RbAgBi2O4 (C2)

This crystal was built from RbKBi2O4 (C2; itself made from KBiO2 by substitution) by replacing K by Ag.

Method
We optimised the atoms and lattice with plane-wave PBE in VASP, keeping the symmetry. We then ran the hybrid HSE06@PBE (GPAW) on the result.

Computing times, on virtual CPUs of a shared server
Method | k-points | One run
PBE (VASP) | 5×5×5 | not given
HSE06@PBE (GPAW) | 3×3×3 | 3.8 min on 4 CPUs
One run is the wall time to compute the 8-atom cell from scratch, at fixed geometry with those k-points, plus any analysis of its bands, orbitals and charges, which differs between methods.

The cell's proportions changed by 46% as it relaxed. Spin-orbit coupling is left out of the properties listed below, though the crystal holds Bi. In PBE, the conduction edge lies off the points of symmetry and was only roughly located, which at times puts the electron mass 10% or more off.

Properties
Property | Method and value
Band gap (eV) | PBE gives 2.05, HSE06@PBE gives 3.16
Formation energy (eV/atom) | PBE gives −1.027
Volume per atom (Å³) | PBE gives 25.38
Harmonic-mean electron mass (m_e) | PBE gives 0.748

In PBE the gap is indirect; the valence edge is mainly O p and Ag d. Local-orbital PBE+D4 in the program CP2K has no result, as it relaxes the crystal to another structure. The machine-learned potential SevenNet-0+D3(BJ) has no result, as it relaxes the crystal to another structure.

Structure
The crystal is monoclinic (C2). Its primitive cell in fractional coordinates:
a, b, c = 6.964, 6.964, 6.035 Å; α, β, γ = 118.16°, 118.16°, 97.35°
O 0.7885 0.8472 0.4847
O 0.1528 0.2115 0.5153
O 0.8723 0.7365 0.9541
O 0.2635 0.1277 0.0459
Ag 0.5716 0.4284 0.5
Rb 0.3231 0.6769 0
Bi 0.0953 0.9047 0.5
Bi 0.9329 0.0671 0

Rb has 4 O at 2.70 to 3.12 Å; Bi has 4 O at 2.07 to 2.39 Å.